Relaxed structures: Bi4Ta2O11

In Bi4Ta2O11, one Bi atom in 8 (site 3 of 4) was replaced by Zn or Cd. All runs used one cell of 34 atoms, in which the atoms and the lattice relaxed.

Zn substituting for Bi (site 3 of 4) in Bi4Ta2O11 (P-1), 1 in 8, spin-polarized, relaxed in HSE06:
34
Lattice="6.5235 0.007 -0.0052 0.0189 7.6315 0.0003 0.0355 1.899 9.7629" pbc="T T T"
Bi 1.667 2.856 0.212
Zn 1.564 6.506 0.382
O 3.544 6.508 0.82
O 0.286 1.195 1.036
O 3.756 3 0.961
O 0.792 4.719 1.085
O 1.719 6.986 2.559
O 4.183 0.951 2.704
O 1.805 2.552 2.671
O 5.558 6.274 2.876
Ta 3.705 6.691 2.927
Bi 0.366 1.001 3.082
Ta 3.769 2.863 3.102
O 5.634 3.234 3.131
O 3.282 4.764 3.056
Bi 0.678 4.812 3.158
O 3.365 6.916 4.823
O 3.439 2.592 4.931
O 0.963 3.195 6.393
O 0.975 6.315 6.528
Bi 5.963 4.742 6.601
O 3.292 4.767 6.58
Ta 2.864 6.663 6.672
Ta 2.816 2.868 6.794
O 2.372 8.578 6.931
Bi 6.356 8.575 6.888
O 4.776 2.524 7.322
O 4.769 7.027 7.313
O 2.597 3.161 8.735
O 6.087 4.637 8.686
O 2.696 6.395 8.731
O 6.55 8.728 8.949
Bi 4.971 2.84 9.597
Bi 4.666 6.704 9.651

Zn substituting for Bi (site 3 of 4) in Bi4Ta2O11 (P-1), 1 in 8, spin-polarized, relaxed in PBEsol:
34
Lattice="6.4911 -0.009 -0.0683 0 7.6376 -0.0009 -0.0637 1.8993 9.6199" pbc="T T T"
Bi 1.598 2.863 0.198
Zn 1.513 6.616 0.417
O 3.55 6.596 0.757
O 3.797 2.928 0.899
O 0.293 1.096 1.003
O 0.73 4.768 1.069
O 1.739 6.987 2.516
O 4.273 0.943 2.62
O 1.8 2.575 2.562
O 3.332 4.764 2.934
O 5.596 6.297 2.896
Ta 3.726 6.688 2.883
Ta 3.79 2.846 2.988
Bi 0.36 0.972 3.08
O 5.644 3.235 3.156
Bi 0.759 4.811 3.179
O 3.338 6.931 4.74
O 3.318 2.54 4.794
O 0.804 3.191 6.229
O 0.817 6.311 6.263
O 3.121 4.748 6.41
Bi 5.719 4.727 6.411
Ta 2.656 2.855 6.635
Ta 2.675 6.654 6.573
Bi 6.18 8.582 6.684
O 2.185 8.568 6.772
O 4.629 2.541 7.16
O 4.635 6.995 7.165
O 5.952 4.721 8.52
O 2.44 3.095 8.587
O 2.56 6.386 8.556
O 6.359 8.607 8.771
Bi 4.669 6.722 9.447
Bi 4.707 2.816 9.486

Zn substituting for Bi (site 3 of 4) in Bi4Ta2O11 (P-1), 1 in 8, spin-polarized, relaxed in r2SCAN:
34
Lattice="6.5231 -0.0009 -0.0548 0.0096 7.6485 0.0027 -0.0411 1.9065 9.6635" pbc="T T T"
Bi 1.625 2.864 0.201
Zn 1.562 6.563 0.372
O 3.575 6.569 0.772
O 3.792 2.955 0.907
O 0.263 1.164 1.034
O 0.78 4.76 1.079
O 1.747 7.007 2.507
O 1.82 2.567 2.596
O 4.24 0.949 2.652
O 5.6 6.301 2.876
Ta 3.735 6.702 2.893
Ta 3.803 2.86 3.024
O 3.327 4.773 2.963
Bi 0.396 0.987 3.089
O 5.663 3.249 3.117
Bi 0.733 4.827 3.17
O 3.382 2.584 4.842
O 3.349 6.927 4.766
O 0.855 3.207 6.265
O 0.866 6.319 6.365
Bi 5.813 4.738 6.454
O 3.176 4.767 6.502
Ta 2.733 6.674 6.606
Ta 2.7 2.867 6.689
Bi 6.223 8.598 6.746
O 2.252 8.59 6.811
O 4.677 2.538 7.213
O 4.68 7.03 7.223
O 6.003 4.684 8.55
O 2.471 3.1 8.638
O 2.6 6.436 8.625
O 6.452 8.685 8.815
Bi 4.812 2.843 9.516
Bi 4.654 6.734 9.518

Cd substituting for Bi (site 3 of 4) in Bi4Ta2O11 (P-1), 1 in 8, spin-polarized, relaxed in HSE06:
34
Lattice="6.5738 -0.0231 -0.04 -0.0164 7.6299 0.0067 -0.0252 1.9072 9.6185" pbc="T T T"
Bi 1.603 2.858 0.213
Cd 1.692 6.655 0.161
O 3.942 2.679 0.899
O 4.094 6.801 0.874
O 0.128 1.105 1
O 0.556 4.697 1.076
O 1.854 2.549 2.46
O 1.878 7.019 2.452
O 3.473 4.77 2.596
Bi 0.472 0.912 3.028
O 4.289 0.947 2.986
Ta 3.872 2.861 2.97
Ta 3.838 6.661 2.993
Bi 0.723 4.793 3.132
O 5.727 6.316 3.197
O 5.701 3.256 3.262
O 3.239 2.896 4.773
O 3.291 6.598 4.802
O 0.809 3.215 6.41
Bi 5.758 4.724 6.415
O 0.828 6.253 6.449
Ta 2.647 2.841 6.646
O 2.258 8.551 6.557
Bi 6.105 8.554 6.575
Ta 2.666 6.635 6.699
O 3.139 4.735 6.855
O 4.694 2.512 7.067
O 4.701 6.961 7.111
O 5.9 4.694 8.49
O 6.279 8.535 8.63
O 2.587 2.74 8.654
O 2.632 6.749 8.683
Bi 4.793 2.871 9.41
Bi 4.879 6.796 9.422

Cd substituting for Bi (site 3 of 4) in Bi4Ta2O11 (P-1), 1 in 8, spin-polarized, relaxed in r2SCAN:
34
Lattice="6.5725 -0.0158 -0.0661 -0.008 7.6379 0.005 -0.0615 1.9069 9.5749" pbc="T T T"
Bi 1.606 2.859 0.178
Cd 1.687 6.673 0.176
O 3.978 2.699 0.876
O 4.111 6.803 0.874
O 0.154 1.093 1
O 0.545 4.71 1.074
O 1.875 2.555 2.438
O 1.892 7.016 2.444
O 3.495 4.777 2.549
Ta 3.901 2.87 2.943
Bi 0.505 0.926 3.045
O 4.307 0.95 2.978
Ta 3.874 6.668 2.97
Bi 0.783 4.798 3.143
O 5.75 6.315 3.222
O 5.726 3.265 3.265
O 3.222 2.931 4.735
O 3.278 6.579 4.773
O 0.748 3.23 6.322
Bi 5.679 4.747 6.32
O 0.77 6.264 6.374
O 2.197 8.564 6.474
Bi 6.054 8.557 6.486
Ta 2.582 2.849 6.599
Ta 2.611 6.648 6.656
O 3.073 4.743 6.843
O 4.637 2.521 7
O 4.654 6.964 7.059
O 5.889 4.709 8.413
O 2.517 2.727 8.6
O 2.572 6.776 8.635
O 6.242 8.565 8.557
Bi 4.784 2.86 9.327
Bi 4.856 6.783 9.383
